Relaxed structures: FeBr2

A uniaxial stress strained FeBr2 along [11-20]. Positive strain is tensile. The atoms and the rest of the lattice relaxed, so that the only stress is the imposed one.

FeBr2 (P-3m1), spin-polarized, relaxed in LDA (CP2K):
{"group": "P-3m1", "cell": {"a": 3.588, "c": 6.089}, "sites": [["Br", "2d", "1/3", "2/3", 0.2443], ["Fe", "1a", 0, 0, 0]]}

FeBr2 (P-3m1), -2% uniaxial strain along [11-20], spin-polarized, relaxed in rev-vdW-DF2 (VASP):
{"group": "C2/m", "cell": {"a": 6.395, "b": 3.6, "c": 6.247, "beta": 90.54}, "sites": [["Br", "4i", 0.166, 0.5, 0.7568], ["Fe", "2a", 0, 0, 0]]}

FeBr2 (P-3m1), -2% uniaxial strain along [11-20], spin-polarized, relaxed in LDA (CP2K):
{"group": "C2/m", "cell": {"a": 6.246, "b": 3.517, "c": 6.125, "beta": 90.54}, "sites": [["Br", "4i", 0.1665, 0.5, 0.7551], ["Fe", "2a", 0, 0, 0]]}

FeBr2 (P-3m1), -1% uniaxial strain along [11-20], spin-polarized, relaxed in rev-vdW-DF2 (VASP):
{"group": "C2/m", "cell": {"a": 6.379, "b": 3.637, "c": 6.23, "beta": 90.27}, "sites": [["Br", "4i", 0.1662, 0.5, 0.7571], ["Fe", "2a", 0, 0, 0]]}

FeBr2 (P-3m1), -1% uniaxial strain along [11-20], spin-polarized, relaxed in LDA (CP2K):
{"group": "C2/m", "cell": {"a": 6.23, "b": 3.552, "c": 6.107, "beta": 90.27}, "sites": [["Br", "4i", 0.1665, 0.5, 0.7554], ["Fe", "2a", 0, 0, 0]]}

FeBr2 (P-3m1), +1% uniaxial strain along [11-20], spin-polarized, relaxed in rev-vdW-DF2 (VASP):
{"group": "C2/m", "cell": {"a": 6.347, "b": 3.711, "c": 6.198, "beta": 90.25}, "sites": [["Br", "4i", 0.1671, 0.5, 0.2423], ["Fe", "2a", 0, 0, 0]]}

FeBr2 (P-3m1), +1% uniaxial strain along [11-20], spin-polarized, relaxed in LDA (CP2K):
{"group": "C2/m", "cell": {"a": 6.199, "b": 3.624, "c": 6.072, "beta": 90.26}, "sites": [["Br", "4i", 0.1668, 0.5, 0.2441], ["Fe", "2a", 0, 0, 0]]}

FeBr2 (P-3m1), +2% uniaxial strain along [11-20], spin-polarized, relaxed in rev-vdW-DF2 (VASP):
{"group": "C2/m", "cell": {"a": 6.331, "b": 3.747, "c": 6.182, "beta": 90.49}, "sites": [["Br", "4i", 0.1675, 0.5, 0.242], ["Fe", "2a", 0, 0, 0]]}

FeBr2 (P-3m1), +2% uniaxial strain along [11-20], spin-polarized, relaxed in LDA (CP2K):
{"group": "C2/m", "cell": {"a": 6.183, "b": 3.66, "c": 6.055, "beta": 90.52}, "sites": [["Br", "4i", 0.1671, 0.5, 0.2438], ["Fe", "2a", 0, 0, 0]]}

FeBr2 (P-3m1), +2% uniaxial strain along [11-20], other dimensions held, spin-polarized, relaxed in rev-vdW-DF2 (VASP):
{"group": "C2/m", "cell": {"a": 6.363, "b": 3.747, "c": 6.214, "beta": 90.0}, "sites": [["Br", "4i", 0.166, 0.5, 0.7596], ["Fe", "2a", 0, 0, 0]]}

FeBr2 (P-3m1), +2% uniaxial strain along [11-20], other dimensions held, spin-polarized, relaxed in LDA (CP2K):
{"group": "C2/m", "cell": {"a": 6.215, "b": 3.66, "c": 6.089, "beta": 90.0}, "sites": [["Br", "4i", 0.1656, 0.5, 0.7579], ["Fe", "2a", 0, 0, 0]]}
